Relaxed structures: AlGaCl6

Sheets with different numbers of (001) layers were taken from layered AlGaCl6, stacked as in the bulk. Indices refer to the conventional cell of the ordered crystal (C2). Each sheet stands free in vacuum, and its atoms and in-plane lattice relaxed.

AlGaCl6 (C2), relaxed in PBE+D4 (CP2K):
{"group": "C2", "cell": {"a": 5.997, "b": 10.376, "c": 6.152, "beta": 108.44}, "sites": [["Al", "2a", 0, 0.8333, 0], ["Cl", "4c", 0.2192, 0.9965, 0.2331], ["Cl", "4c", 0.243, 0.8246, 0.7698], ["Cl", "4c", 0.2468, 0.6789, 0.231], ["Ga", "2a", 0, 0.1665, 0]]}

A sheet of AlGaCl6 (C2), 1 layer, relaxed in PBE+D3(BJ) (VASP):
8
Lattice="6.001 -0.0022 0 -2.9986 5.1981 0 0 0 15.7129" pbc="T T F"
Cl 2.542 0.725 6.504
Cl -0.641 2.633 6.504
Cl 2.603 4.436 6.504
Ga 4.501 0.864 7.856
Al -1.499 4.331 7.856
Cl 0.459 0.726 9.209
Cl 3.643 2.631 9.209
Cl 0.401 4.436 9.209

A sheet of AlGaCl6 (C2), 1 layer, relaxed in PBE+D4 (CP2K):
8
Lattice="5.9982 -0.0022 0 -2.9972 5.1957 0 0 0 15.7129" pbc="T T F"
Cl 2.535 0.731 6.502
Cl -0.633 2.634 6.502
Cl 2.599 4.426 6.502
Ga 4.499 0.864 7.856
Al -1.498 4.329 7.856
Cl 0.465 0.732 9.21
Cl 3.634 2.632 9.21
Cl 0.403 4.426 9.21

A sheet of AlGaCl6 (C2), 2 layers, relaxed in PBE+D3(BJ) (VASP):
16
Lattice="5.9956 -0.001 0 -2.9949 5.194 0 0 0 21.5826" pbc="T T F"
Cl 2.539 0.729 6.481
Cl -0.636 2.633 6.48
Cl 2.602 4.436 6.479
Ga 4.499 0.867 7.834
Al -1.495 4.331 7.832
Cl 0.46 0.726 9.19
Cl 3.635 2.632 9.178
Cl 0.405 4.43 9.181
Cl 4.384 0.94 12.402
Cl 1.625 2.743 12.393
Cl -1.435 4.235 12.405
Ga 0.526 4.367 13.748
Al 3.522 2.636 13.751
Cl 2.661 0.94 15.102
Cl -0.573 2.74 15.102
Cl 2.482 4.227 15.103

A sheet of AlGaCl6 (C2), 2 layers, relaxed in PBE+D4 (CP2K):
16
Lattice="5.9969 -0.001 0 -2.9955 5.1951 0 0 0 21.5826" pbc="T T F"
Cl 2.533 0.726 6.546
Cl -0.635 2.624 6.545
Cl 2.595 4.426 6.544
Ga 4.496 0.858 7.914
Al -1.5 4.324 7.888
Cl 3.62 2.629 9.239
Cl 0.401 4.411 9.244
Cl 0.464 0.724 9.256
Cl 4.401 0.954 12.338
Cl 1.63 2.742 12.326
Cl -1.441 4.251 12.343
Al 3.527 2.644 13.695
Ga 0.531 4.377 13.669
Cl 2.661 0.948 15.037
Cl -0.565 2.745 15.037
Cl 2.488 4.241 15.039
